Relaxed structures: SrTcO3

Films of SrTcO3 with (100) faces were cut to different thicknesses. Each has the bulk's composition, and bare surfaces. Indices refer to the conventional cell of the ordered crystal (C2/m). The in-plane lattice was held at the bulk's, and all atoms relaxed.

The (100) surface of SrTcO3 (C2/m), 6.1 Å film, relaxed in HSE06:
10
Lattice="5.7856 0 0 0 4.24 0 0 0 16.8794" pbc="T T F"
O 1.413 0.269 6.585
O 4.373 0.269 6.585
Sr 2.893 2.337 6.664
Tc 0 4.081 7.617
O 1.215 2.683 8.44
O 4.571 2.683 8.44
Tc 0 1.285 9.262
Sr 2.893 3.029 10.215
O 1.413 0.857 10.294
O 4.373 0.857 10.294

The (100) surface of SrTcO3 (C2/m), 12.2 Å film, relaxed in HSE06:
20
Lattice="5.7856 0 0 0 4.24 0 0 0 22.9546" pbc="T T F"
O 1.414 0.265 6.554
O 4.372 0.265 6.554
Sr 2.893 2.345 6.68
Tc 0 4.087 7.581
O 1.215 2.697 8.427
O 4.57 2.697 8.427
Tc 0 1.316 9.199
O 1.365 0.848 10.301
O 4.421 0.848 10.301
Sr 2.893 3.026 10.395
Sr 0 0.783 12.56
O 1.528 2.96 12.653
O 4.257 2.96 12.653
Tc 2.893 2.493 13.755
O 1.677 1.112 14.527
O 4.108 1.112 14.527
Tc 2.893 3.961 15.373
Sr 0 1.463 16.275
O 1.479 3.544 16.401
O 4.306 3.544 16.401

The (100) surface of SrTcO3 (C2/m), 18.2 Å film, relaxed in HSE06:
30
Lattice="5.7856 0 0 0 4.24 0 0 0 29.0298" pbc="T T F"
O 1.413 0.265 6.54
O 4.372 0.265 6.54
Sr 2.893 2.345 6.662
Tc 0 4.086 7.568
O 1.215 2.694 8.411
O 4.57 2.694 8.411
Tc 0 1.314 9.187
O 1.365 0.849 10.288
O 4.42 0.849 10.288
Sr 2.893 3.028 10.366
Sr 0 0.792 12.567
O 1.527 2.958 12.625
O 4.259 2.958 12.625
Tc 2.893 2.498 13.722
O 1.674 1.126 14.515
O 4.112 1.126 14.515
Tc 2.893 3.993 15.308
O 1.527 3.534 16.405
O 4.259 3.534 16.405
Sr 0 1.46 16.463
O 1.365 1.403 18.742
O 4.42 1.403 18.742
Sr 2.893 3.463 18.664
Tc 0 0.938 19.843
O 1.215 3.797 20.618
O 4.57 3.797 20.618
Tc 0 2.405 21.462
Sr 2.893 4.147 22.368
O 1.413 1.987 22.49
O 4.372 1.987 22.49
